TaIn3 (I4/mmm)

TaIn3 was derived from TiAl3 (I4/mmm) by replacing Al by In, then replacing Ti by Ta.

How was it computed?
The geometry is from r2SCAN (our DFT code, 500 eV cutoff) under symmetry constraints. Values from the hybrid HSE06 (our DFT code), PBEsol (our DFT code) and the machine-learned potential PET-OMat-S follow a separate relaxation.

Computing times, on virtual CPUs of a shared AMD EPYC server
Method | k-points | One run
r2SCAN (our DFT code) | 10×10×10 | 34 s on 1 CPU
r2SCAN (GPAW) | 10×10×10 | not given
PBEsol (our DFT code) | 10×10×10 | 21 s on 1 CPU
r2SCAN+SOC (VASP) | 10×10×10 | not given
SCAN (VASP) | 10×10×10 | not given
HSE06 (our DFT code) | 8×8×8 | 41 s on 4 CPUs
PET-OMat-S | n/a | under 1 s on 1 CPU
One run is the wall time to compute the 4-atom cell from scratch, at fixed geometry with those k-points, plus any analysis of its bands, orbitals and charges, which differs between methods.

The Fermi velocity is from interpolated bands, which at times puts it 10 to 20% too low. HSE06 tends to make a metal's bands too wide and its moments too large, so a GGA is often nearer to measurement. The density of states is a broadened average over interpolated bands, and can be 20% or more from the value at the Fermi level itself.

What does the calculation predict?
Property | r2SCAN | HSE06 | PBEsol | PET-OMat-S
Formation energy (eV/atom) | 0.168 | 0.169 | 0.191 | 0.241
Volume per atom (Å³) | 20.67 | 20.62 | 20.29 | 21.39
Bulk modulus (GPa) | n/a | 108 | 106 | 86
Density of states at E_F (states/eV per atom) | 0.23 | 0.15 | 0.33 | n/a
Shear modulus (GPa) | n/a | 58 | 52 | 40
Debye temperature from elasticity (K) | n/a | 284 | 268 | 238
Highest phonon at Γ (cm⁻¹) | 164 | 166 | 164 | 157
Mean Fermi velocity (10⁵ m/s) | 3.7 | n/a | 3.4 | n/a

It has no band gap in r2SCAN, and the states at the Fermi level are mainly Ta d. It has none in HSE06 either.

What is known of its stability?
At 0 K, r2SCAN finds no imaginary vibration at the zone centre. In r2SCAN it is unstable against its elements.

Where are the atoms?
The crystal is tetragonal, I4/mmm (No. 139), with a = 4.185 Å, c = 9.443 Å. Its sites are In 2b (0, 0, 1/2), 4d (0, 1/2, 1/4); Ta 2a (0, 0, 0).